Computed properties of Mg4NbSbAs6 (Cm)

Mg4NbSbAs6 was derived from Mg2SbN3 (Cmc21) by replacing N by As, then replacing 50% of the Sb by Nb in an ordered pattern.

Method
The geometry is from r2SCAN (VASP, 450 eV cutoff) under symmetry constraints. Single-point runs followed with the hybrid HSE06 (VASP). Values from PBEsol (GPAW) follow a separate relaxation.

Computing times, on virtual CPUs of a shared Intel Xeon server
Method | k-points | One run
r2SCAN (VASP) | 4×4×4 | not given
PBEsol (GPAW) | 4×4×4 | 2.5 min on 4 CPUs
LAK (VASP) | 4×4×4 | not given
HLE17 (VASP) | 4×4×4 | not given
HSE06 (VASP) | 3×3×2 | not given
sX-LDA (VASP) | 3×3×2 | not given
PBEsol+DMFT (w2dynamics) | 6×6×6 | not given
One run is the wall time to compute the 12-atom cell from scratch, at fixed geometry with those k-points, plus any analysis of its bands, orbitals and charges, which differs between methods. DMFT's k-points and times are for primitive cells, which can have fewer atoms, and one run covers its bands and all the iterations of its loop.

Spin-orbit coupling is left out of the properties listed below, though the crystal holds Sb. Optical values are for the mean permittivity over polarisations, from direct transitions, broadened by 0.1 eV or more, and lack excitons, local fields and phonons. They have a k-mesh of their own (6×6×6), which can leave them a few per cent off. For HSE06 they come from the transitions of r2SCAN, all moved by the difference between the direct gaps, which can jump by a few tenths of an eV where that gap changes its k-point or its bands. The onset of absorption is not the band gap. In tests on known crystals, it was typically 23% too low in PBEsol and 8% too low in r2SCAN, but 9% too high with the hybrid HSE06.

Structure
The crystal is monoclinic (Cm). Its primitive cell in POSCAR format:
Mg4NbSbAs6
1.0
6.3019 -3.697 0.0286
6.3019 3.697 -0.0286
0 -0.0539 6.9522
As Mg Nb Sb
6 4 1 1
Direct
0.3336 0.6664 0.1367
0.6563 0.3437 0.6357
0.3282 0.9818 0.6082
0.6607 0.0006 0.1195
0.0182 0.6718 0.6082
0.9994 0.3393 0.1195
0.3257 0.0042 0.9846
0.6661 0.9961 0.4971
0.9958 0.6743 0.9846
0.0039 0.3339 0.4971
0.341 0.659 0.5014
0.6713 0.3287 0.0144

Properties
Property | r2SCAN | HSE06 | PBEsol
Band gap (eV) | 0.23 | 0.58 | 0.00
Formation energy (eV/atom) | −0.385 | n/a | −0.182
Volume per atom (Å³) | 26.99 | n/a | 26.79
Onset of strong absorption (10 per μm), in eV | 1.62 | 1.87 | n/a
Reflectance at 589 nm (%) | 36.8 | 37.2 | 37.5
Refractive index at 589 nm | 3.52 | 3.92 | 3.50

Dynamical mean-field theory (PBEsol+DMFT in w2dynamics; U = 3 eV and J = 0.48 eV on Nb d; a static U of 2 eV on As p and 2 eV on Sb p) describes the paramagnet at 600 K. Such results depend on U and J, and a gap is typically 0.6 eV off. The paramagnet is an insulator, whose states are 3% Nb d just below the gap and 46% just above. It has a gap of about 0.3 eV and no large unscreened d moment.

Stability
At 0 K, the machine-learned potential PET-MAD-S 1.6+D3(BJ) finds no imaginary vibration in a supercell of 24 atoms.